Relaxed structures: Ti2V2SSe7

In Ti2V2SSe7, every Ti atom was replaced by Zr, Sn, Hf or W. Each began in the structure of Ti2V2SSe7, and the atoms and the lattice relaxed within its symmetry.

Zr2V2SSe7 (P3m1), spin-polarized, relaxed in rev-vdW-DF2 (VASP):
{"group": "P3m1", "cell": {"a": 3.498, "c": 25.177}, "sites": [["S", "1a", 0, 0, 0.684], ["Se", "1a", 0, 0, 0.0626], ["Se", "1a", 0, 0, 0.1857], ["Se", "1a", 0, 0, 0.5673], ["Se", "1c", "2/3", "1/3", 0.3075], ["Se", "1c", "2/3", "1/3", 0.4462], ["Se", "1c", "2/3", "1/3", 0.8021], ["Se", "1c", "2/3", "1/3", 0.9408], ["V", "1c", "2/3", "1/3", 0.1242], ["V", "1c", "2/3", "1/3", 0.6311], ["Zr", "1a", 0, 0, 0.3769], ["Zr", "1a", 0, 0, 0.8714]]}

Sn2V2SSe7 (P3m1), spin-polarized, relaxed in rev-vdW-DF2 (VASP):
{"group": "P3m1", "cell": {"a": 3.56, "c": 23.89}, "sites": [["S", "1a", 0, 0, 0.6825], ["Se", "1a", 0, 0, 0.0621], ["Se", "1a", 0, 0, 0.1889], ["Se", "1a", 0, 0, 0.5647], ["Se", "1c", "2/3", "1/3", 0.3041], ["Se", "1c", "2/3", "1/3", 0.4543], ["Se", "1c", "2/3", "1/3", 0.7942], ["Se", "1c", "2/3", "1/3", 0.9452], ["Sn", "1a", 0, 0, 0.3789], ["Sn", "1a", 0, 0, 0.8697], ["V", "1c", "2/3", "1/3", 0.1254], ["V", "1c", "2/3", "1/3", 0.6299]]}

W2V2SSe7 (P3m1), spin-polarized, relaxed in r2SCAN+D3(BJ) (VASP):
{"group": "P3m1", "cell": {"a": 3.295, "c": 25.605}, "sites": [["S", "1a", 0, 0, 0.6858], ["Se", "1a", 0, 0, 0.0617], ["Se", "1a", 0, 0, 0.1859], ["Se", "1a", 0, 0, 0.5674], ["Se", "1c", "2/3", "1/3", 0.3115], ["Se", "1c", "2/3", "1/3", 0.4417], ["Se", "1c", "2/3", "1/3", 0.8065], ["Se", "1c", "2/3", "1/3", 0.9366], ["V", "1c", "2/3", "1/3", 0.1238], ["V", "1c", "2/3", "1/3", 0.6309], ["W", "1a", 0, 0, 0.3766], ["W", "1a", 0, 0, 0.8715]]}

W2V2SSe7 (P3m1), spin-polarized, relaxed in rev-vdW-DF2 (VASP):
{"group": "P3m1", "cell": {"a": 3.292, "c": 25.497}, "sites": [["S", "1a", 0, 0, 0.6862], ["Se", "1a", 0, 0, 0.061], ["Se", "1a", 0, 0, 0.1867], ["Se", "1a", 0, 0, 0.5669], ["Se", "1c", "2/3", "1/3", 0.3101], ["Se", "1c", "2/3", "1/3", 0.4427], ["Se", "1c", "2/3", "1/3", 0.8052], ["Se", "1c", "2/3", "1/3", 0.9378], ["V", "1c", "2/3", "1/3", 0.1238], ["V", "1c", "2/3", "1/3", 0.6315], ["W", "1a", 0, 0, 0.3764], ["W", "1a", 0, 0, 0.8715]]}

Sn2V2SSe7 (P3m1), held on the lattice of Ti2V2SSe7, spin-polarized, relaxed in r2SCAN+D3(BJ) (VASP):
{"group": "P3m1", "cell": {"a": 3.388, "c": 25.255}, "sites": [["S", "1a", 0, 0, 0.6855], ["Se", "1a", 0, 0, 0.062], ["Se", "1a", 0, 0, 0.1856], ["Se", "1a", 0, 0, 0.5678], ["Se", "1c", "2/3", "1/3", 0.3051], ["Se", "1c", "2/3", "1/3", 0.4484], ["Se", "1c", "2/3", "1/3", 0.7998], ["Se", "1c", "2/3", "1/3", 0.943], ["Sn", "1a", 0, 0, 0.3768], ["Sn", "1a", 0, 0, 0.8713], ["V", "1c", "2/3", "1/3", 0.1238], ["V", "1c", "2/3", "1/3", 0.631]]}

Sn2V2SSe7 (P3m1), held on the lattice of Ti2V2SSe7, spin-polarized, relaxed in rev-vdW-DF2 (VASP):
{"group": "P3m1", "cell": {"a": 3.38, "c": 25.031}, "sites": [["S", "1a", 0, 0, 0.6866], ["Se", "1a", 0, 0, 0.0606], ["Se", "1a", 0, 0, 0.1856], ["Se", "1a", 0, 0, 0.5688], ["Se", "1c", "2/3", "1/3", 0.3001], ["Se", "1c", "2/3", "1/3", 0.4543], ["Se", "1c", "2/3", "1/3", 0.7936], ["Se", "1c", "2/3", "1/3", 0.9468], ["Sn", "1a", 0, 0, 0.3772], ["Sn", "1a", 0, 0, 0.8701], ["V", "1c", "2/3", "1/3", 0.1231], ["V", "1c", "2/3", "1/3", 0.6332]]}
